Relaxed structures: Ti3Ga3Al2

In Ti3Ga3Al2, every Ti atom was replaced by V, Zr or Hf. Each began in the structure of Ti3Ga3Al2, and the atoms and the lattice relaxed within its symmetry.

Ti3Ga3Al2 (Pmmm), relaxed in PBEsol (our DFT code):
{"group": "Pmmm", "cell": {"a": 3.831, "b": 3.994, "c": 8.012}, "sites": [["Al", "2r", 0, 0.5, 0.2388], ["Ga", "1c", 0, 0, 0.5], ["Ga", "1f", 0.5, 0.5, 0], ["Ga", "1h", 0.5, 0.5, 0.5], ["Ti", "1a", 0, 0, 0], ["Ti", "2s", 0.5, 0, 0.2684]]}

Ti3Ga3Al2 (Pmmm), relaxed in LDA (VASP):
{"group": "Pmmm", "cell": {"a": 3.793, "b": 3.954, "c": 7.933}, "sites": [["Al", "2r", 0, 0.5, 0.2389], ["Ga", "1c", 0, 0, 0.5], ["Ga", "1f", 0.5, 0.5, 0], ["Ga", "1h", 0.5, 0.5, 0.5], ["Ti", "1a", 0, 0, 0], ["Ti", "2s", 0.5, 0, 0.2684]]}

Ti3Ga3Al2 (Pmmm), relaxed in r2SCAN+SOC (our DFT code):
{"group": "Pmmm", "cell": {"a": 3.852, "b": 4.019, "c": 8.044}, "sites": [["Al", "2r", 0, 0.5, 0.2388], ["Ga", "1c", 0, 0, 0.5], ["Ga", "1f", 0.5, 0.5, 0], ["Ga", "1h", 0.5, 0.5, 0.5], ["Ti", "1a", 0, 0, 0], ["Ti", "2s", 0.5, 0, 0.2686]]}

Ti3Ga3Al2 (Pmmm), relaxed in mBEEF (VASP):
{"group": "Pmmm", "cell": {"a": 3.856, "b": 4.006, "c": 8.01}, "sites": [["Al", "2r", 0, 0.5, 0.2387], ["Ga", "1c", 0, 0, 0.5], ["Ga", "1f", 0.5, 0.5, 0], ["Ga", "1h", 0.5, 0.5, 0.5], ["Ti", "1a", 0, 0, 0], ["Ti", "2s", 0.5, 0, 0.2663]]}

Ti3Ga3Al2 (Pmmm), relaxed in HSEsol (our DFT code):
{"group": "Pmmm", "cell": {"a": 3.825, "b": 3.991, "c": 7.968}, "sites": [["Al", "2r", 0, 0.5, 0.2384], ["Ga", "1c", 0, 0, 0.5], ["Ga", "1f", 0.5, 0.5, 0], ["Ga", "1h", 0.5, 0.5, 0.5], ["Ti", "1a", 0, 0, 0], ["Ti", "2s", 0.5, 0, 0.2681]]}

Ti3Ga3Al2 (Pmmm), relaxed in HSE06 (our DFT code):
{"group": "Pmmm", "cell": {"a": 3.858, "b": 4.027, "c": 8.033}, "sites": [["Al", "2r", 0, 0.5, 0.2379], ["Ga", "1c", 0, 0, 0.5], ["Ga", "1f", 0.5, 0.5, 0], ["Ga", "1h", 0.5, 0.5, 0.5], ["Ti", "1a", 0, 0, 0], ["Ti", "2s", 0.5, 0, 0.2679]]}

Ti3Ga3Al2 (Pmmm), relaxed in rev-vdW-DF2 (CP2K):
{"group": "Pmmm", "cell": {"a": 3.865, "b": 4.041, "c": 8.089}, "sites": [["Al", "2r", 0, 0.5, 0.2377], ["Ga", "1c", 0, 0, 0.5], ["Ga", "1f", 0.5, 0.5, 0], ["Ga", "1h", 0.5, 0.5, 0.5], ["Ti", "1a", 0, 0, 0], ["Ti", "2s", 0.5, 0, 0.2678]]}

V3Ga3Al2 (Pmmm), relaxed in PBEsol (our DFT code):
{"group": "Pmmm", "cell": {"a": 3.679, "b": 3.931, "c": 7.731}, "sites": [["Al", "2r", 0, 0.5, 0.2371], ["Ga", "1c", 0, 0, 0.5], ["Ga", "1f", 0.5, 0.5, 0], ["Ga", "1h", 0.5, 0.5, 0.5], ["V", "1a", 0, 0, 0], ["V", "2s", 0.5, 0, 0.2624]]}

V3Ga3Al2 (Pmmm), relaxed in r2SCAN+SOC (our DFT code):
{"group": "Pmmm", "cell": {"a": 3.703, "b": 3.936, "c": 7.756}, "sites": [["Al", "2r", 0, 0.5, 0.2371], ["Ga", "1c", 0, 0, 0.5], ["Ga", "1f", 0.5, 0.5, 0], ["Ga", "1h", 0.5, 0.5, 0.5], ["V", "1a", 0, 0, 0], ["V", "2s", 0.5, 0, 0.2632]]}

V3Ga3Al2 (Pmmm), relaxed in mBEEF (VASP):
{"group": "Pmmm", "cell": {"a": 3.693, "b": 3.926, "c": 7.724}, "sites": [["Al", "2r", 0, 0.5, 0.2372], ["Ga", "1c", 0, 0, 0.5], ["Ga", "1f", 0.5, 0.5, 0], ["Ga", "1h", 0.5, 0.5, 0.5], ["V", "1a", 0, 0, 0], ["V", "2s", 0.5, 0, 0.2652]]}

V3Ga3Al2 (Pmmm), relaxed in HSE06 (our DFT code):
{"group": "Pmmm", "cell": {"a": 3.699, "b": 3.968, "c": 7.687}, "sites": [["Al", "2r", 0, 0.5, 0.2374], ["Ga", "1c", 0, 0, 0.5], ["Ga", "1f", 0.5, 0.5, 0], ["Ga", "1h", 0.5, 0.5, 0.5], ["V", "1a", 0, 0, 0], ["V", "2s", 0.5, 0, 0.2581]]}

Zr3Ga3Al2 (Pmmm), relaxed in PBEsol (our DFT code):
{"group": "Pmmm", "cell": {"a": 3.995, "b": 4.17, "c": 8.522}, "sites": [["Al", "2r", 0, 0.5, 0.2408], ["Ga", "1c", 0, 0, 0.5], ["Ga", "1f", 0.5, 0.5, 0], ["Ga", "1h", 0.5, 0.5, 0.5], ["Zr", "1a", 0, 0, 0], ["Zr", "2s", 0.5, 0, 0.2754]]}

Zr3Ga3Al2 (Pmmm), relaxed in r2SCAN+SOC (our DFT code):
{"group": "Pmmm", "cell": {"a": 4.023, "b": 4.204, "c": 8.576}, "sites": [["Al", "2r", 0, 0.5, 0.2403], ["Ga", "1c", 0, 0, 0.5], ["Ga", "1f", 0.5, 0.5, 0], ["Ga", "1h", 0.5, 0.5, 0.5], ["Zr", "1a", 0, 0, 0], ["Zr", "2s", 0.5, 0, 0.2761]]}

Zr3Ga3Al2 (Pmmm), relaxed in mBEEF (VASP):
{"group": "Pmmm", "cell": {"a": 3.987, "b": 4.216, "c": 8.615}, "sites": [["Al", "2r", 0, 0.5, 0.2393], ["Ga", "1c", 0, 0, 0.5], ["Ga", "1f", 0.5, 0.5, 0], ["Ga", "1h", 0.5, 0.5, 0.5], ["Zr", "1a", 0, 0, 0], ["Zr", "2s", 0.5, 0, 0.2758]]}

Zr3Ga3Al2 (Pmmm), relaxed in HSE06 (our DFT code):
{"group": "Pmmm", "cell": {"a": 4.022, "b": 4.207, "c": 8.582}, "sites": [["Al", "2r", 0, 0.5, 0.2387], ["Ga", "1c", 0, 0, 0.5], ["Ga", "1f", 0.5, 0.5, 0], ["Ga", "1h", 0.5, 0.5, 0.5], ["Zr", "1a", 0, 0, 0], ["Zr", "2s", 0.5, 0, 0.276]]}

Hf3Ga3Al2 (Pmmm), relaxed in PBEsol (our DFT code):
{"group": "Pmmm", "cell": {"a": 3.967, "b": 4.153, "c": 8.428}, "sites": [["Al", "2r", 0, 0.5, 0.239], ["Ga", "1c", 0, 0, 0.5], ["Ga", "1f", 0.5, 0.5, 0], ["Ga", "1h", 0.5, 0.5, 0.5], ["Hf", "1a", 0, 0, 0], ["Hf", "2s", 0.5, 0, 0.2738]]}

Hf3Ga3Al2 (Pmmm), relaxed in LDA (VASP):
{"group": "Pmmm", "cell": {"a": 3.932, "b": 4.116, "c": 8.342}, "sites": [["Al", "2r", 0, 0.5, 0.2394], ["Ga", "1c", 0, 0, 0.5], ["Ga", "1f", 0.5, 0.5, 0], ["Ga", "1h", 0.5, 0.5, 0.5], ["Hf", "1a", 0, 0, 0], ["Hf", "2s", 0.5, 0, 0.2739]]}

Hf3Ga3Al2 (Pmmm), relaxed in r2SCAN+SOC (our DFT code):
{"group": "Pmmm", "cell": {"a": 3.984, "b": 4.173, "c": 8.468}, "sites": [["Al", "2r", 0, 0.5, 0.2384], ["Ga", "1c", 0, 0, 0.5], ["Ga", "1f", 0.5, 0.5, 0], ["Ga", "1h", 0.5, 0.5, 0.5], ["Hf", "1a", 0, 0, 0], ["Hf", "2s", 0.5, 0, 0.2746]]}

Hf3Ga3Al2 (Pmmm), relaxed in mBEEF (VASP):
{"group": "Pmmm", "cell": {"a": 3.968, "b": 4.16, "c": 8.421}, "sites": [["Al", "2r", 0, 0.5, 0.2385], ["Ga", "1c", 0, 0, 0.5], ["Ga", "1f", 0.5, 0.5, 0], ["Ga", "1h", 0.5, 0.5, 0.5], ["Hf", "1a", 0, 0, 0], ["Hf", "2s", 0.5, 0, 0.2727]]}

Hf3Ga3Al2 (Pmmm), relaxed in HSEsol (our DFT code):
{"group": "Pmmm", "cell": {"a": 3.973, "b": 4.154, "c": 8.426}, "sites": [["Al", "2r", 0, 0.5, 0.238], ["Ga", "1c", 0, 0, 0.5], ["Ga", "1f", 0.5, 0.5, 0], ["Ga", "1h", 0.5, 0.5, 0.5], ["Hf", "1a", 0, 0, 0], ["Hf", "2s", 0.5, 0, 0.2746]]}

Hf3Ga3Al2 (Pmmm), relaxed in HSE06 (our DFT code):
{"group": "Pmmm", "cell": {"a": 4.006, "b": 4.191, "c": 8.502}, "sites": [["Al", "2r", 0, 0.5, 0.2372], ["Ga", "1c", 0, 0, 0.5], ["Ga", "1f", 0.5, 0.5, 0], ["Ga", "1h", 0.5, 0.5, 0.5], ["Hf", "1a", 0, 0, 0], ["Hf", "2s", 0.5, 0, 0.2746]]}

Hf3Ga3Al2 (Pmmm), relaxed in rev-vdW-DF2 (CP2K):
{"group": "Pmmm", "cell": {"a": 3.996, "b": 4.197, "c": 8.547}, "sites": [["Al", "2r", 0, 0.5, 0.237], ["Ga", "1c", 0, 0, 0.5], ["Ga", "1f", 0.5, 0.5, 0], ["Ga", "1h", 0.5, 0.5, 0.5], ["Hf", "1a", 0, 0, 0], ["Hf", "2s", 0.5, 0, 0.2746]]}

Hf3Ga3Al2 (Pmmm), held on the lattice of Ti3Ga3Al2, relaxed in r2SCAN (our DFT code):
{"group": "Pmmm", "cell": {"a": 3.853, "b": 4.019, "c": 8.044}, "sites": [["Al", "2r", 0, 0.5, 0.2444], ["Ga", "1c", 0, 0, 0.5], ["Ga", "1f", 0.5, 0.5, 0], ["Ga", "1h", 0.5, 0.5, 0.5], ["Hf", "1a", 0, 0, 0], ["Hf", "2s", 0.5, 0, 0.2722]]}

Hf3Ga3Al2 (Pmmm), held on the lattice of Ti3Ga3Al2, relaxed in PBEsol (our DFT code):
{"group": "Pmmm", "cell": {"a": 3.831, "b": 3.994, "c": 8.012}, "sites": [["Al", "2r", 0, 0.5, 0.2447], ["Ga", "1c", 0, 0, 0.5], ["Ga", "1f", 0.5, 0.5, 0], ["Ga", "1h", 0.5, 0.5, 0.5], ["Hf", "1a", 0, 0, 0], ["Hf", "2s", 0.5, 0, 0.2715]]}

Hf3Ga3Al2 (Pmmm), held on the lattice of Ti3Ga3Al2, relaxed in r2SCAN+SOC (our DFT code):
{"group": "Pmmm", "cell": {"a": 3.852, "b": 4.019, "c": 8.044}, "sites": [["Al", "2r", 0, 0.5, 0.2442], ["Ga", "1c", 0, 0, 0.5], ["Ga", "1f", 0.5, 0.5, 0], ["Ga", "1h", 0.5, 0.5, 0.5], ["Hf", "1a", 0, 0, 0], ["Hf", "2s", 0.5, 0, 0.2723]]}

Hf3Ga3Al2 (Pmmm), held on the lattice of Ti3Ga3Al2, relaxed in mBEEF (VASP):
{"group": "Pmmm", "cell": {"a": 3.856, "b": 4.006, "c": 8.009}, "sites": [["Al", "2r", 0, 0.5, 0.2443], ["Ga", "1c", 0, 0, 0.5], ["Ga", "1f", 0.5, 0.5, 0], ["Ga", "1h", 0.5, 0.5, 0.5], ["Hf", "1a", 0, 0, 0], ["Hf", "2s", 0.5, 0, 0.2706]]}

Hf3Ga3Al2 (Pmmm), held on the lattice of Ti3Ga3Al2, relaxed in HSE06 (our DFT code):
{"group": "Pmmm", "cell": {"a": 3.857, "b": 4.027, "c": 8.035}, "sites": [["Al", "2r", 0, 0.5, 0.2436], ["Ga", "1c", 0, 0, 0.5], ["Ga", "1f", 0.5, 0.5, 0], ["Ga", "1h", 0.5, 0.5, 0.5], ["Hf", "1a", 0, 0, 0], ["Hf", "2s", 0.5, 0, 0.2723]]}
